Relaxed structures: CoTe

Sheets with different numbers of (001) layers were taken from layered CoTe, stacked as in the bulk. Each sheet stands free in vacuum, and its atoms and in-plane lattice relaxed.

CoTe (P4/nmm), relaxed in r2SCAN+rVV10:
{"group": "P4/nmm", "origin": 2, "cell": {"a": 3.709, "c": 6.037}, "sites": [["Co", "2a", 0.25, 0.75, 0], ["Te", "2c", 0.25, 0.25, 0.7338]]}

A sheet of CoTe (P4/nmm), 1 layer, relaxed in r2SCAN+rVV10:
4
Lattice="3.6942 0 0 0 3.6942 0 0 0 16.2894" pbc="T T F"
Te 0 1.847 6.524
Co 0 0 8.145
Co 1.847 1.847 8.145
Te 1.847 0 9.765

A sheet of CoTe (P4/nmm), 1 layer, relaxed in rVV10:
4
Lattice="3.7563 0 0 0 3.7563 0 0 0 16.2894" pbc="T T F"
Te 0 1.878 6.484
Co 0 0 8.145
Co 1.878 1.878 8.145
Te 1.878 0 9.805

A sheet of CoTe (P4/nmm), 2 layers, relaxed in r2SCAN+rVV10:
8
Lattice="3.702 0 0 0 3.702 0 0 0 22.4102" pbc="T T F"
Te 0 1.851 6.569
Co 0 0 8.18
Co 1.851 1.851 8.18
Te 1.851 0 9.795
Te 0 1.851 12.615
Co 0 0 14.231
Co 1.851 1.851 14.231
Te 1.851 0 15.841

A sheet of CoTe (P4/nmm), 2 layers, relaxed in rVV10:
8
Lattice="3.7671 0 0 0 3.7671 0 0 0 22.4102" pbc="T T F"
Te 0 1.884 6.479
Co 0 0 8.127
Co 1.884 1.884 8.127
Te 1.884 0 9.785
Te 0 1.884 12.625
Co 0 0 14.283
Co 1.884 1.884 14.283
Te 1.884 0 15.931

A sheet of CoTe (P4/nmm), 3 layers, relaxed in r2SCAN+rVV10:
12
Lattice="3.704 0 0 0 3.704 0 0 0 28.5309" pbc="T T F"
Te 0 1.852 6.605
Co 0 0 8.215
Co 1.852 1.852 8.215
Te 1.852 0 9.83
Te 0 1.852 12.657
Co 0 0 14.265
Co 1.852 1.852 14.265
Te 1.852 0 15.874
Te 0 1.852 18.701
Co 0 0 20.316
Co 1.852 1.852 20.316
Te 1.852 0 21.926

A sheet of CoTe (P4/nmm), 3 layers, relaxed in rVV10:
12
Lattice="3.7711 0 0 0 3.7711 0 0 0 28.5309" pbc="T T F"
Te 0 1.886 6.476
Co 0 0 8.123
Co 1.886 1.886 8.123
Te 1.886 0 9.778
Te 0 1.886 12.618
Co 0 0 14.265
Co 1.886 1.886 14.265
Te 1.886 0 15.913
Te 0 1.886 18.753
Co 0 0 20.408
Co 1.886 1.886 20.408
Te 1.886 0 22.055

A sheet of CoTe (P4/nmm), 4 layers, relaxed in r2SCAN+rVV10:
16
Lattice="3.7049 0 0 0 3.7049 0 0 0 34.6517" pbc="T T F"
Te 0 1.852 6.641
Co 0 0 8.251
Co 1.852 1.852 8.251
Te 1.852 0 9.865
Te 0 1.852 12.691
Co 0 0 14.3
Co 1.852 1.852 14.3
Te 1.852 0 15.908
Te 0 1.852 18.743
Co 0 0 20.351
Co 1.852 1.852 20.351
Te 1.852 0 21.96
Te 0 1.852 24.786
Co 0 0 26.401
Co 1.852 1.852 26.401
Te 1.852 0 28.01

A sheet of CoTe (P4/nmm), 4 layers, relaxed in rVV10:
16
Lattice="3.7724 0 0 0 3.7724 0 0 0 34.6517" pbc="T T F"
Te 0 1.886 6.47
Co 0 0 8.116
Co 1.886 1.886 8.116
Te 1.886 0 9.771
Te 0 1.886 12.609
Co 0 0 14.257
Co 1.886 1.886 14.257
Te 1.886 0 15.904
Te 0 1.886 18.748
Co 0 0 20.395
Co 1.886 1.886 20.395
Te 1.886 0 22.043
Te 0 1.886 24.881
Co 0 0 26.536
Co 1.886 1.886 26.536
Te 1.886 0 28.182
